Trigonal MgCr4S6 from first principles

This crystal was derived from MgMn4S6 (R-3) by replacing Mn by Cr.

Method
The geometry is from PBEsol (VASP, 500 eV cutoff) under symmetry constraints. Values from the machine-learned potential PET-OMat-S follow a separate relaxation.

Computing times, on virtual CPUs of a shared server
Method | k-points | One run
PBEsol (VASP) | 6×6×6 | 91 s on 8 CPUs
PET-OMat-S | n/a | under 1 s on 1 CPU
One run is the wall time to compute the 11-atom cell from scratch, at fixed geometry with those k-points, plus any analysis of its bands, orbitals and charges, which differs between methods.

The density of states is a broadened average over interpolated bands, and can be 20% or more from the value at the Fermi level itself. The formation energy's elemental references include the S8 molecule. Bulk MgCr4S6 was computed with one antiparallel order, which can lower its symmetry. At its relaxed geometry under PBEsol, the parallel order ends about 90 meV per magnetic atom higher, and no other order was tried.

Structure
{"space_group": "R-3 (No. 148, hexagonal axes)", "abc_angstrom": [5.877, 5.877, 16.581], "angles": [90, 90, 120], "sites": [["Mg", "3b", 0, 0, 0.5], ["S", "18f", 0.3383, 0.0153, 0.0811], ["Cr", "6c", 0, 0, 0.3337], ["Cr", "6c", 0, 0, 0.1628]]}

Properties
Property | PBEsol | PET-OMat-S
Formation energy (eV/atom) | −0.754 | −0.734
Spin moment per atom (μB) | 0.01 | n/a
Volume per atom (Å³) | 15.03 | 16.66
Bulk modulus (GPa) | n/a | 57
Density of states within 0.4 eV of E_F (states/eV per atom) | 0.54 | n/a

It has no band gap in PBEsol, and the states at the Fermi level are mainly Cr d. Local-orbital PBE in the program CP2K has no result, as it didn't converge within the allowed steps.

Stability
At 0 K, PET-OMat-S finds no imaginary vibration at the zone centre.